Hg2Ge2P3Bi (C2)

Hg2Ge2P3Bi was derived from Hg2Ge2P3As (C2) by replacing As by Bi.

The geometry is from PBEsol (our DFT code, 420 eV cutoff) under symmetry constraints. Values from the hybrid HSEsol (our DFT code), the machine-learned potential PET-MAD-S 1.6 and PBEsol+D3(BJ) (GPAW) follow a separate relaxation.

Computing times, on virtual CPUs of a shared AMD EPYC server
Method | k-points | One run
PBEsol (our DFT code) | 5×5×5 | 48 s on 1 CPU
PBEsol+D3(BJ) (GPAW) | 5×5×5 | not given
r2SCAN (our DFT code) | 5×5×5 | 46 s on 1 CPU
mBEEF (VASP) | 5×5×5 | not given
HSEsol (our DFT code) | 3×3×3 | 74 s on 1 CPU
HSE06 (our DFT code) | 3×3×3 | 77 s on 1 CPU
PET-MAD-S 1.6 | n/a | under 1 s on 1 CPU
One run is the wall time to compute the 8-atom cell from scratch, at fixed geometry with those k-points, plus any analysis of its bands, orbitals and charges, which differs between methods. Semilocal runs correct the energies, forces and stresses of HSEsol (our DFT code) and HSE06 (our DFT code) for a coarse k-mesh, and a single run's time leaves them out.

Spin-orbit coupling is left out of the properties listed below, though the crystal holds Bi and Hg. The formation energy's elemental references include orthorhombic P. HSEsol is HSE06's screened hybrid on PBEsol in place of PBE.

Property | PBEsol | HSEsol | PET-MAD-S 1.6 | PBEsol+D3(BJ)
Band gap (eV) | 0.00 | 0.19 | n/a | n/a
Formation energy (eV/atom) | 0.094 | n/a | 0.095 | 0.124
Volume per atom (Å³) | 24.67 | 24.19 | 25.10 | 24.03
Bulk modulus (GPa) | 61 | n/a | 61 | n/a
Shear modulus (GPa) | 26 | n/a | 27 | n/a
Debye temperature from elasticity (K) | 218 | n/a | 223 | n/a
Highest TO phonon at Γ (cm⁻¹) | 348 | n/a | 342 | n/a

It has no band gap in PBEsol.

At 0 K, PBEsol finds no imaginary vibration at the zone centre. In PBEsol it is unstable against its elements.

{"space_group": "C2 (No. 5)", "abc_angstrom": [12.698, 5.836, 5.969], "angles": [90, 116.82, 90], "sites": [["P", "2b", 0, 0.2635, 0.5], ["P", "4c", 0.2459, 0.2244, 0.2773], ["Ge", "4c", 0.1298, 0.4719, 0.3926], ["Bi", "2a", 0, 0.7413, 0], ["Hg", "4c", 0.1421, 0.0155, 0.8485]]}